Crystal record: TiWAl4 (F222)

TiWAl4 was modelled from TiTaAl4 (F222; itself made from TiSi2 by substitution) by replacing Ta by W.

How was it computed?
VASP relaxed the cell in PBE, with PBE PAW potentials (Al, Ti_sv, W_sv), a 450 eV cutoff, Gaussian smearing of 0.1 eV. That geometry also served for r2SCAN (VASP). A copy was also relaxed with the machine-learned potential PET-OMat-S.

Computing times, on virtual CPUs of a shared server
Method | k-points | One run
PBE (VASP) | 9×9×9 | 2.4 min on 6 CPUs
r2SCAN (VASP) | 9×9×9 | 5 min on 8 CPUs
PET-OMat-S | n/a | under 1 s on 1 CPU
One run is the wall time to compute the 6-atom cell from scratch, at fixed geometry with those k-points, plus any analysis of its bands, orbitals and charges, which differs between methods.

A machine-learned potential finds that this structure, once disturbed, distorts and gains at least 45 meV per atom. The density of states is a broadened average over interpolated bands, and can be 20% or more from the value at the Fermi level itself. Bulk TiWAl4 was computed with parallel spins. At its relaxed geometry under PBE, one antiparallel start ends within 15 meV per magnetic atom, so the true order is left open.

What does the calculation predict?
Property | PBE | PET-OMat-S | r2SCAN
Formation energy (eV/atom) | −0.117 | −0.138 | n/a
Spin moment per atom (μB) | 0.15 | n/a | 0.24
Volume per atom (Å³) | 15.98 | 15.90 | n/a
Density of states at E_F (states/eV per atom) | 0.87 | n/a | 0.58

It has no band gap in PBE, and the states at the Fermi level are mainly Ti d and W d.

What is known of its stability?
At 0 K, PET-OMat-S finds it unstable against strain.

Where are the atoms?
The crystal is orthorhombic (F222). Its primitive cell in extended XYZ format, in Å:
6
Lattice="0 4.1945 4.5537 2.5101 0 4.5537 2.5101 4.1945 0" pbc="T T T"
Al 2.51 6.962 4.554
Al 2.51 1.427 4.554
Al 1.255 0.691 2.277
Al 1.255 3.504 2.277
Ti 2.51 4.195 4.554
W 3.765 6.292 6.831